Relaxed structures: RhPdAgIn

Films of RhPdAgIn with (110) faces were cut to different thicknesses. Each has the bulk's composition, and bare surfaces. The in-plane lattice was held at the bulk's, and all atoms relaxed.

The (110) surface of RhPdAgIn (F-43m), 4.5 Å film, relaxed in r2SCAN (VASP):
8
Lattice="6.3864 0 0 0 4.5159 0 0 0 15.239" pbc="T T F"
Ag 4.742 0 6.258
In 1.653 0 6.42
Pd 0.06 2.258 6.601
Rh 3.124 2.258 6.755
Rh 6.317 0 8.484
Pd 3.253 0 8.638
In 4.846 2.258 8.819
Ag 1.549 2.258 8.981

The (110) surface of RhPdAgIn (F-43m), 4.5 Å film, relaxed in PBEsol (VASP):
8
Lattice="6.3337 0 0 0 4.4786 0 0 0 15.239" pbc="T T F"
Ag 4.705 0 6.283
In 1.637 0 6.394
Pd 0.043 2.239 6.625
Rh 3.116 2.239 6.765
Rh 6.283 0 8.474
Pd 3.21 0 8.614
In 4.803 2.239 8.845
Ag 1.538 2.239 8.956

The (110) surface of RhPdAgIn (F-43m), 6.7 Å film, relaxed in r2SCAN (VASP):
12
Lattice="6.3864 0 0 0 4.5159 0 0 0 17.478" pbc="T T F"
Ag 4.78 0 6.356
In 1.625 0 6.49
Pd 0.006 2.258 6.548
Rh 3.181 2.258 6.584
Pd 3.233 0 8.739
Rh 6.335 0 8.739
Ag 1.587 2.258 8.739
In 4.787 2.258 8.739
Pd 0.006 2.258 10.93
Rh 3.181 2.258 10.894
In 1.625 0 10.988
Ag 4.78 0 11.122

The (110) surface of RhPdAgIn (F-43m), 6.7 Å film, relaxed in PBEsol (VASP):
12
Lattice="6.3337 0 0 0 4.4786 0 0 0 17.478" pbc="T T F"
Ag 4.739 0 6.392
In 1.608 0 6.492
Pd 0.003 2.239 6.569
Rh 3.161 2.239 6.601
Pd 3.196 0 8.739
Rh 6.294 0 8.739
Ag 1.576 2.239 8.739
In 4.749 2.239 8.739
Pd 0.003 2.239 10.909
Rh 3.161 2.239 10.877
In 1.608 0 10.986
Ag 4.739 0 11.086

The (110) surface of RhPdAgIn (F-43m), 9.0 Å film, relaxed in r2SCAN (VASP):
16
Lattice="6.3864 0 0 0 4.5159 0 0 0 19.7171" pbc="T T F"
Ag 4.774 0 6.305
In 1.631 0 6.395
Pd 0.01 2.258 6.598
Rh 3.182 2.258 6.636
Rh 6.359 0 8.61
Pd 3.21 0 8.653
Ag 1.596 2.258 8.811
In 4.785 2.258 8.818
In 1.592 0 10.899
Ag 4.789 0 10.906
Pd 0.017 2.258 11.064
Rh 3.166 2.258 11.107
Pd 3.203 0 13.119
Rh 6.375 0 13.081
In 4.824 2.258 13.322
Ag 1.581 2.258 13.412

The (110) surface of RhPdAgIn (F-43m), 9.0 Å film, relaxed in PBEsol (VASP):
16
Lattice="6.3337 0 0 0 4.4786 0 0 0 19.7171" pbc="T T F"
Ag 4.734 0 6.338
In 1.614 0 6.405
Pd 0 2.239 6.637
Rh 3.167 2.239 6.67
Rh 6.308 0 8.61
Pd 3.183 0 8.651
Ag 1.583 2.239 8.822
In 4.746 2.239 8.845
In 1.579 0 10.872
Ag 4.75 0 10.895
Pd 0.016 2.239 11.066
Rh 3.142 2.239 11.107
Rh 0 0 13.048
Pd 3.167 0 13.08
In 4.781 2.239 13.312
Ag 1.567 2.239 13.379
